Relaxed structures: Ta4RhCo

In Ta4RhCo, one Co atom in 4 was replaced by Al, Fe or Cu. All runs used one cell of 24 atoms, in which the atoms and the lattice relaxed.

Ta4RhCo (P4/mcc), relaxed in r2SCAN+rVV10:
{"group": "P4/mcc", "cell": {"a": 6.164, "c": 5.054}, "sites": [["Co", "2a", 0, 0, 0.25], ["Rh", "2c", 0.5, 0.5, 0.25], ["Ta", "8m", 0.151, 0.3326, 0]]}

Ta4RhCo (P4/mcc), relaxed in HSE06:
{"group": "P4/mcc", "cell": {"a": 6.157, "c": 5.083}, "sites": [["Co", "2a", 0, 0, 0.25], ["Rh", "2c", 0.5, 0.5, 0.25], ["Ta", "8m", 0.1517, 0.3319, 0]]}

Ta4RhCo (P4/mcc), relaxed in HISS:
{"group": "P4/mcc", "cell": {"a": 6.135, "c": 5.089}, "sites": [["Co", "2a", 0, 0, 0.25], ["Rh", "2c", 0.5, 0.5, 0.25], ["Ta", "8m", 0.152, 0.3311, 0]]}

Al substituting for Co in Ta4RhCo (P4/mcc), 1 in 4, relaxed in r2SCAN:
{"group": "I422", "cell": {"a": 8.786, "c": 10.182}, "sites": [["Al", "2b", 0, 0, 0.5], ["Co", "2a", 0, 0, 0], ["Co", "4e", 0, 0, 0.245], ["Rh", "4c", 0, 0.5, 0], ["Rh", "4d", 0, 0.5, 0.25], ["Ta", "16k", 0.0909, 0.2472, 0.6282], ["Ta", "16k", 0.0914, 0.2412, 0.1244]]}

Al substituting for Co in Ta4RhCo (P4/mcc), 1 in 4, relaxed in PBEsol:
{"group": "I422", "cell": {"a": 8.747, "c": 10.113}, "sites": [["Al", "2b", 0, 0, 0.5], ["Co", "2a", 0, 0, 0], ["Co", "4e", 0, 0, 0.2449], ["Rh", "4c", 0, 0.5, 0], ["Rh", "4d", 0, 0.5, 0.25], ["Ta", "16k", 0.0911, 0.247, 0.6287], ["Ta", "16k", 0.0921, 0.2418, 0.124]]}

Al substituting for Co in Ta4RhCo (P4/mcc), 1 in 4, relaxed in r2SCAN+rVV10:
{"group": "I422", "cell": {"a": 8.763, "c": 10.152}, "sites": [["Al", "2b", 0, 0, 0.5], ["Co", "2a", 0, 0, 0], ["Co", "4e", 0, 0, 0.2451], ["Rh", "4c", 0, 0.5, 0], ["Rh", "4d", 0, 0.5, 0.25], ["Ta", "16k", 0.091, 0.247, 0.6282], ["Ta", "16k", 0.0915, 0.2413, 0.1243]]}

Al substituting for Co in Ta4RhCo (P4/mcc), 1 in 4, relaxed in HSE06:
{"group": "I422", "cell": {"a": 8.758, "c": 10.213}, "sites": [["Al", "2b", 0, 0, 0.5], ["Co", "2a", 0, 0, 0], ["Co", "4e", 0, 0, 0.2438], ["Rh", "4c", 0, 0.5, 0], ["Rh", "4d", 0, 0.5, 0.25], ["Ta", "16k", 0.0903, 0.2485, 0.6273], ["Ta", "16k", 0.0905, 0.2401, 0.1253]]}

Al substituting for Co in Ta4RhCo (P4/mcc), 1 in 4, relaxed in HISS:
{"group": "I422", "cell": {"a": 8.736, "c": 10.208}, "sites": [["Al", "2b", 0, 0, 0.5], ["Co", "2a", 0, 0, 0], ["Co", "4e", 0, 0, 0.2436], ["Rh", "4c", 0, 0.5, 0], ["Rh", "4d", 0, 0.5, 0.25], ["Ta", "16k", 0.0895, 0.2392, 0.1258], ["Ta", "16k", 0.09, 0.2491, 0.6268]]}

Fe substituting for Co in Ta4RhCo (P4/mcc), 1 in 4, relaxed in r2SCAN:
{"group": "I422", "cell": {"a": 8.727, "c": 10.179}, "sites": [["Co", "2a", 0, 0, 0], ["Co", "4e", 0, 0, 0.2479], ["Fe", "2b", 0, 0, 0.5], ["Rh", "4c", 0, 0.5, 0], ["Rh", "4d", 0, 0.5, 0.25], ["Ta", "16k", 0.0898, 0.2409, 0.6252], ["Ta", "16k", 0.0909, 0.2419, 0.1246]]}

Fe substituting for Co in Ta4RhCo (P4/mcc), 1 in 4, relaxed in PBEsol:
{"group": "I422", "cell": {"a": 8.691, "c": 10.104}, "sites": [["Co", "2a", 0, 0, 0], ["Co", "4e", 0, 0, 0.2483], ["Fe", "2b", 0, 0, 0.5], ["Rh", "4c", 0, 0.5, 0], ["Rh", "4d", 0, 0.5, 0.25], ["Ta", "16k", 0.0904, 0.2413, 0.6251], ["Ta", "16k", 0.0912, 0.2421, 0.1248]]}

Fe substituting for Co in Ta4RhCo (P4/mcc), 1 in 4, relaxed in r2SCAN+rVV10:
{"group": "I422", "cell": {"a": 8.705, "c": 10.149}, "sites": [["Co", "2a", 0, 0, 0], ["Co", "4e", 0, 0, 0.2479], ["Fe", "2b", 0, 0, 0.5], ["Rh", "4c", 0, 0.5, 0], ["Rh", "4d", 0, 0.5, 0.25], ["Ta", "16k", 0.0899, 0.2409, 0.6252], ["Ta", "16k", 0.091, 0.2419, 0.1246]]}

Fe substituting for Co in Ta4RhCo (P4/mcc), 1 in 4, relaxed in HSE06:
{"group": "I422", "cell": {"a": 8.687, "c": 10.225}, "sites": [["Co", "2a", 0, 0, 0], ["Co", "4e", 0, 0, 0.2472], ["Fe", "2b", 0, 0, 0.5], ["Rh", "4c", 0, 0.5, 0], ["Rh", "4d", 0, 0.5, 0.25], ["Ta", "16k", 0.0892, 0.2404, 0.625], ["Ta", "16k", 0.0905, 0.242, 0.1245]]}

Fe substituting for Co in Ta4RhCo (P4/mcc), 1 in 4, relaxed in HISS:
{"group": "I422", "cell": {"a": 8.66, "c": 10.236}, "sites": [["Co", "2a", 0, 0, 0], ["Co", "4e", 0, 0, 0.2469], ["Fe", "2b", 0, 0, 0.5], ["Rh", "4c", 0, 0.5, 0], ["Rh", "4d", 0, 0.5, 0.25], ["Ta", "16k", 0.0888, 0.2401, 0.6248], ["Ta", "16k", 0.0898, 0.2418, 0.1247]]}

Cu substituting for Co in Ta4RhCo (P4/mcc), 1 in 4, relaxed in r2SCAN:
{"group": "I422", "cell": {"a": 8.784, "c": 10.086}, "sites": [["Co", "2a", 0, 0, 0], ["Co", "4e", 0, 0, 0.2515], ["Cu", "2b", 0, 0, 0.5], ["Rh", "4c", 0, 0.5, 0], ["Rh", "4d", 0, 0.5, 0.25], ["Ta", "16k", 0.0905, 0.2411, 0.1255], ["Ta", "16k", 0.0926, 0.2456, 0.6257]]}

Cu substituting for Co in Ta4RhCo (P4/mcc), 1 in 4, relaxed in PBEsol:
{"group": "I422", "cell": {"a": 8.742, "c": 10.023}, "sites": [["Co", "2a", 0, 0, 0], ["Co", "4e", 0, 0, 0.2507], ["Cu", "2b", 0, 0, 0.5], ["Rh", "4c", 0, 0.5, 0], ["Rh", "4d", 0, 0.5, 0.25], ["Ta", "16k", 0.0913, 0.2416, 0.1252], ["Ta", "16k", 0.0925, 0.2453, 0.626]]}

Cu substituting for Co in Ta4RhCo (P4/mcc), 1 in 4, relaxed in r2SCAN+rVV10:
{"group": "I422", "cell": {"a": 8.761, "c": 10.057}, "sites": [["Co", "2a", 0, 0, 0], ["Co", "4e", 0, 0, 0.2515], ["Cu", "2b", 0, 0, 0.5], ["Rh", "4c", 0, 0.5, 0], ["Rh", "4d", 0, 0.5, 0.25], ["Ta", "16k", 0.0907, 0.2412, 0.1254], ["Ta", "16k", 0.0926, 0.2454, 0.6257]]}

Cu substituting for Co in Ta4RhCo (P4/mcc), 1 in 4, relaxed in HSE06:
{"group": "I422", "cell": {"a": 8.762, "c": 10.107}, "sites": [["Co", "2a", 0, 0, 0], ["Co", "4e", 0, 0, 0.252], ["Cu", "2b", 0, 0, 0.5], ["Rh", "4c", 0, 0.5, 0], ["Rh", "4d", 0, 0.5, 0.25], ["Ta", "16k", 0.0894, 0.2404, 0.126], ["Ta", "16k", 0.0924, 0.2471, 0.6253]]}

Cu substituting for Co in Ta4RhCo (P4/mcc), 1 in 4, relaxed in HISS:
{"group": "I422", "cell": {"a": 8.738, "c": 10.11}, "sites": [["Co", "2a", 0, 0, 0], ["Co", "4e", 0, 0, 0.2525], ["Cu", "2b", 0, 0, 0.5], ["Rh", "4c", 0, 0.5, 0], ["Rh", "4d", 0, 0.5, 0.25], ["Ta", "16k", 0.0886, 0.2399, 0.1263], ["Ta", "16k", 0.0923, 0.2475, 0.6252]]}
